Relaxed structures: SrV2O6

In SrV2O6, every Sr atom was replaced by Ca or Pb. Each began in the structure of SrV2O6, and the atoms and the lattice relaxed within its symmetry.

SrV2O6 (P-31m), unstable to distortion according to a learned potential, relaxed in PBEsol (Quantum ESPRESSO):
{"group": "P-31m", "cell": {"a": 4.959, "c": 5.307}, "sites": [["O", "6k", 0, 0.394, 0.2987], ["Sr", "1a", 0, 0, 0], ["V", "2d", "1/3", "2/3", 0.5]]}

SrV2O6 (P-31m), unstable to distortion according to a learned potential, relaxed in r2SCAN (VASP):
{"group": "P-31m", "cell": {"a": 4.981, "c": 5.341}, "sites": [["O", "6k", 0, 0.3954, 0.2999], ["Sr", "1a", 0, 0, 0], ["V", "2d", "1/3", "2/3", 0.5]]}

SrV2O6 (P-31m), unstable to distortion according to a learned potential, relaxed in TM (VASP):
{"group": "P-31m", "cell": {"a": 4.997, "c": 5.324}, "sites": [["O", "6k", 0, 0.3953, 0.2969], ["Sr", "1a", 0, 0, 0], ["V", "2d", "1/3", "2/3", 0.5]]}

CaV2O6 (P-31m), unstable to distortion according to a learned potential, relaxed in PBEsol (Quantum ESPRESSO):
{"group": "P-31m", "cell": {"a": 4.909, "c": 5.014}, "sites": [["Ca", "1a", 0, 0, 0], ["O", "6k", 0, 0.3763, 0.2919], ["V", "2d", "1/3", "2/3", 0.5]]}

CaV2O6 (P-31m), unstable to distortion according to a learned potential, relaxed in TM (VASP):
{"group": "P-31m", "cell": {"a": 4.948, "c": 5.024}, "sites": [["Ca", "1a", 0, 0, 0], ["O", "6k", 0, 0.3772, 0.29], ["V", "2d", "1/3", "2/3", 0.5]]}

PbV2O6 (P-31m), unstable to distortion according to a learned potential, relaxed in HSE06 (VASP):
{"group": "P-31m", "cell": {"a": 4.963, "c": 5.354}, "sites": [["O", "6k", 0, 0.3952, 0.3025], ["Pb", "1a", 0, 0, 0], ["V", "2d", "1/3", "2/3", 0.5]]}

PbV2O6 (P-31m), unstable to distortion according to a learned potential, relaxed in PBEsol (Quantum ESPRESSO):
{"group": "P-31m", "cell": {"a": 4.964, "c": 5.265}, "sites": [["O", "6k", 0, 0.3908, 0.2981], ["Pb", "1a", 0, 0, 0], ["V", "2d", "1/3", "2/3", 0.5]]}

PbV2O6 (P-31m), unstable to distortion according to a learned potential, relaxed in TM (VASP):
{"group": "P-31m", "cell": {"a": 5.001, "c": 5.267}, "sites": [["O", "6k", 0, 0.3923, 0.2956], ["Pb", "1a", 0, 0, 0], ["V", "2d", "1/3", "2/3", 0.5]]}

CaV2O6 (P-31m), held on the lattice of SrV2O6, relaxed in HSE06 (VASP):
{"group": "P-31m", "cell": {"a": 4.958, "c": 5.362}, "sites": [["Ca", "1a", 0, 0, 0], ["O", "6k", 0, 0.3829, 0.3047], ["V", "2d", "1/3", "2/3", 0.5]]}

CaV2O6 (P-31m), held on the lattice of SrV2O6, relaxed in PBEsol (Quantum ESPRESSO):
{"group": "P-31m", "cell": {"a": 4.959, "c": 5.307}, "sites": [["Ca", "1a", 0, 0, 0], ["O", "6k", 0, 0.3769, 0.3024], ["V", "2d", "1/3", "2/3", 0.5]]}

CaV2O6 (P-31m), held on the lattice of SrV2O6, relaxed in r2SCAN (VASP):
{"group": "P-31m", "cell": {"a": 4.981, "c": 5.341}, "sites": [["Ca", "1a", 0, 0, 0], ["O", "6k", 0, 0.3791, 0.3032], ["V", "2d", "1/3", "2/3", 0.5]]}

CaV2O6 (P-31m), held on the lattice of SrV2O6, relaxed in TM (VASP):
{"group": "P-31m", "cell": {"a": 4.996, "c": 5.322}, "sites": [["Ca", "1a", 0, 0, 0], ["O", "6k", 0, 0.3767, 0.301], ["V", "2d", "1/3", "2/3", 0.5]]}
